Relaxed structures: CoAg3C6N6

In CoAg3C6N6, every Ag atom was replaced by Cu or Au. Each began in the structure of CoAg3C6N6, and the atoms and the lattice relaxed within its symmetry.

CoAg3C6N6 (P-31m), relaxed in r2SCAN (VASP) (doubtful: two programs disagree under PBEsol):
{"group": "P-31m", "cell": {"a": 6.591, "c": 7.453}, "sites": [["Ag", "3f", 0, 0.5, 0], ["C", "6k", 0, 0.2237, 0.3469], ["Co", "1b", 0, 0, 0.5], ["N", "6k", 0, 0.3483, 0.2365]]}

CoAg3C6N6 (P-31m), relaxed in PBEsol (GPAW) (doubtful: two programs disagree under PBEsol):
{"group": "P-31m", "cell": {"a": 6.61, "c": 7.354}, "sites": [["Ag", "3f", 0, 0.5, 0], ["C", "6k", 0, 0.2205, 0.3452], ["Co", "1b", 0, 0, 0.5], ["N", "6k", 0, 0.345, 0.233]]}

CoCu3C6N6 (P-31m), relaxed in r2SCAN (VASP) (doubtful: two programs disagree under PBEsol):
{"group": "P-31m", "cell": {"a": 6.457, "c": 7.038}, "sites": [["C", "6k", 0, 0.2272, 0.3365], ["Co", "1b", 0, 0, 0.5], ["Cu", "3f", 0, 0.5, 0], ["N", "6k", 0, 0.3496, 0.2153]]}

CoCu3C6N6 (P-31m), relaxed in PBEsol (GPAW) (doubtful: two programs disagree under PBEsol):
{"group": "P-31m", "cell": {"a": 6.41, "c": 7.044}, "sites": [["C", "6k", 0, 0.2256, 0.3367], ["Co", "1b", 0, 0, 0.5], ["Cu", "3f", 0, 0.5, 0], ["N", "6k", 0, 0.3488, 0.2148]]}

CoAu3C6N6 (P-31m), relaxed in PBEsol (GPAW) (doubtful: two programs disagree under PBEsol):
{"group": "P-31m", "cell": {"a": 6.635, "c": 7.277}, "sites": [["Au", "3f", 0, 0.5, 0], ["C", "6k", 0, 0.2202, 0.3437], ["Co", "1b", 0, 0, 0.5], ["N", "6k", 0, 0.3429, 0.2295]]}

CoCu3C6N6 (P-31m), held on the lattice of CoAg3C6N6, relaxed in r2SCAN (VASP) (doubtful: two programs disagree under PBEsol):
{"group": "P-31m", "cell": {"a": 6.59, "c": 7.453}, "sites": [["C", "6k", 0, 0.2252, 0.3298], ["Co", "1b", 0, 0, 0.5], ["Cu", "3f", 0, 0.5, 0], ["N", "6k", 0, 0.337, 0.2074]]}

CoCu3C6N6 (P-31m), held on the lattice of CoAg3C6N6, relaxed in PBEsol (GPAW) (doubtful: two programs disagree under PBEsol):
{"group": "P-31m", "cell": {"a": 6.605, "c": 7.357}, "sites": [["C", "6k", 0, 0.2206, 0.3296], ["Co", "1b", 0, 0, 0.5], ["Cu", "3f", 0, 0.5, 0], ["N", "6k", 0, 0.3347, 0.2068]]}
